Relaxed structures: C8H4N2

In C8H4N2, every N atom was replaced by P or As. Each began in the structure of C8H4N2, and the atoms and the lattice relaxed within its symmetry.

C8H4P2 (P21/c), unstable to distortion according to a learned potential, relaxed in rVV10 (our DFT code) (doubtful: it relaxed to a cell whose proportions differ from the given one's by over 8%):
{"group": "P2_1/c", "cell": {"a": 4.05, "b": 7.974, "c": 12.322, "beta": 101.66}, "sites": [["C", "4e", 0.0262, 0.539, 0.8912], ["C", "4e", 0.1261, 0.1551, 0.5469], ["C", "4e", 0.1486, 0.1131, 0.4367], ["C", "4e", 0.2586, 0.1919, 0.0948], ["H", "4e", 0.0485, 0.5713, 0.8071], ["H", "4e", 0.2675, 0.2004, 0.3884], ["P", "4e", 0.4128, 0.0221, 0.1443]]}

C8H4P2 (P21/c), unstable to distortion according to a learned potential, relaxed in r2SCAN+D3(BJ) (our DFT code) (doubtful: it relaxed to a cell whose proportions differ from the given one's by over 8%):
{"group": "P2_1/c", "cell": {"a": 4.137, "b": 8.029, "c": 12.232, "beta": 102.9}, "sites": [["C", "4e", 0.0321, 0.5436, 0.8927], ["C", "4e", 0.1259, 0.1533, 0.546], ["C", "4e", 0.1548, 0.107, 0.4375], ["C", "4e", 0.2585, 0.1949, 0.0934], ["H", "4e", 0.0586, 0.5799, 0.81], ["H", "4e", 0.2791, 0.1895, 0.3902], ["P", "4e", 0.4107, 0.0273, 0.1427]]}

C8H4As2 (P21/c), relaxed in HSE06+D3 (VASP):
{"group": "P2_1/c", "cell": {"a": 4.495, "b": 9.714, "c": 11.198, "beta": 112.47}, "sites": [["As", "4e", 0.3408, 0.0685, 0.1107], ["C", "4e", 0.0251, 0.5574, 0.8902], ["C", "4e", 0.108, 0.1353, 0.5362], ["C", "4e", 0.1303, 0.0748, 0.4255], ["C", "4e", 0.2182, 0.2299, 0.0728], ["H", "4e", 0.0464, 0.6037, 0.8057], ["H", "4e", 0.2338, 0.1336, 0.3687]]}

C8H4As2 (P21/c), relaxed in rVV10 (our DFT code):
{"group": "P2_1/c", "cell": {"a": 4.307, "b": 9.816, "c": 10.764, "beta": 113.29}, "sites": [["As", "4e", 0.3268, 0.0625, 0.1046], ["C", "4e", 0.021, 0.5568, 0.8837], ["C", "4e", 0.1038, 0.1372, 0.5356], ["C", "4e", 0.1212, 0.0763, 0.4182], ["C", "4e", 0.2098, 0.2284, 0.0707], ["H", "4e", 0.038, 0.6024, 0.7943], ["H", "4e", 0.217, 0.1365, 0.3558]]}

C8H4As2 (P21/c), relaxed in r2SCAN+D3(BJ) (our DFT code):
{"group": "P2_1/c", "cell": {"a": 4.249, "b": 9.745, "c": 10.932, "beta": 112.5}, "sites": [["As", "4e", 0.3165, 0.0628, 0.1019], ["C", "4e", 0.0213, 0.5559, 0.8857], ["C", "4e", 0.1009, 0.1374, 0.5345], ["C", "4e", 0.1189, 0.0776, 0.4191], ["C", "4e", 0.2047, 0.2277, 0.0688], ["H", "4e", 0.0382, 0.6008, 0.7978], ["H", "4e", 0.2133, 0.1388, 0.3578]]}
